Relaxed structures: Nb2Mo3

One point defect at a time was put into Nb2Mo3: Mo vacancy (next to 2 Mo and 6 Nb); Mo vacancy (next to 4 Mo and 4 Nb). The perfect cell has 35 atoms. Its lattice was held, and the atoms relaxed.

A neutral Mo vacancy (next to 2 Mo and 6 Nb) in Nb2Mo3 (R-3m), 35-atom cell, relaxed in r2SCAN:
{"group": "R-3", "cell": {"a": 11.973, "c": 13.957}, "sites": [["Mo", "6c", 0, 0, 0.1959], ["Mo", "18f", 0.0468, 0.2389, 0.8611], ["Mo", "18f", 0.0487, 0.2391, 0.4705], ["Mo", "18f", 0.0495, 0.2404, 0.666], ["Nb", "6c", 0, 0, 0.398], ["Nb", "18f", 0.0448, 0.2311, 0.0629], ["Nb", "18f", 0.0468, 0.2377, 0.2694]]}

A neutral Mo vacancy (next to 2 Mo and 6 Nb) in Nb2Mo3 (R-3m), 35-atom cell, relaxed in PBEsol:
{"group": "R-3", "cell": {"a": 11.894, "c": 13.815}, "sites": [["Mo", "6c", 0, 0, 0.1964], ["Mo", "18f", 0.0469, 0.2389, 0.8617], ["Mo", "18f", 0.0484, 0.239, 0.4699], ["Mo", "18f", 0.0493, 0.2403, 0.6661], ["Nb", "6c", 0, 0, 0.3984], ["Nb", "18f", 0.0453, 0.2316, 0.0634], ["Nb", "18f", 0.0469, 0.2377, 0.2688]]}

A neutral Mo vacancy (next to 4 Mo and 4 Nb) in Nb2Mo3 (R-3m), 35-atom cell, relaxed in r2SCAN:
{"group": "R3", "cell": {"a": 11.973, "c": 13.957}, "sites": [["Mo", "3a", 0, 0, 0.0015], ["Mo", "3a", 0, 0, 0.8044], ["Mo", "9b", 0.0459, 0.2371, 0.4703], ["Mo", "9b", 0.0477, 0.2383, 0.6667], ["Mo", "9b", 0.0491, 0.2397, 0.863], ["Mo", "9b", 0.1407, 0.7135, 0.0001], ["Mo", "9b", 0.1409, 0.714, 0.8054], ["Mo", "9b", 0.1432, 0.715, 0.1961], ["Nb", "3a", 0, 0, 0.3947], ["Nb", "3a", 0, 0, 0.6026], ["Nb", "9b", 0.0448, 0.2307, 0.2677], ["Nb", "9b", 0.0472, 0.2377, 0.0636], ["Nb", "9b", 0.144, 0.716, 0.3973], ["Nb", "9b", 0.1444, 0.7154, 0.6031]]}

A neutral Mo vacancy (next to 4 Mo and 4 Nb) in Nb2Mo3 (R-3m), 35-atom cell, relaxed in PBEsol:
{"group": "R3", "cell": {"a": 11.894, "c": 13.815}, "sites": [["Mo", "3a", 0, 0, 0.0016], ["Mo", "3a", 0, 0, 0.8039], ["Mo", "9b", 0.0459, 0.2372, 0.4698], ["Mo", "9b", 0.0474, 0.2382, 0.6667], ["Mo", "9b", 0.049, 0.2398, 0.8634], ["Mo", "9b", 0.1408, 0.7136, 0.0002], ["Mo", "9b", 0.1411, 0.7141, 0.8046], ["Mo", "9b", 0.1431, 0.715, 0.1966], ["Nb", "3a", 0, 0, 0.3954], ["Nb", "3a", 0, 0, 0.6021], ["Nb", "9b", 0.0451, 0.2309, 0.2673], ["Nb", "9b", 0.0473, 0.2375, 0.0642], ["Nb", "9b", 0.1437, 0.7158, 0.3979], ["Nb", "9b", 0.1443, 0.7154, 0.6026]]}
